Relaxed structures: Pb2OFCl

In Pb2OFCl, every Pb atom was replaced by Cd or Ba. Each began in the structure of Pb2OFCl, and the atoms and the lattice relaxed within its symmetry.

Cd2OFCl (Cmme), held on the lattice of Pb2OFCl, relaxed in PBE (VASP):
{"group": "Cmme", "cell": {"a": 5.839, "b": 12.84, "c": 5.886}, "sites": [["Cd", "8m", 0, 0.0739, 0.776], ["Cl", "4g", 0, 0.25, 0.6204], ["F", "4b", 0.25, 0, 0.5], ["O", "4a", 0.25, 0, 0]]}
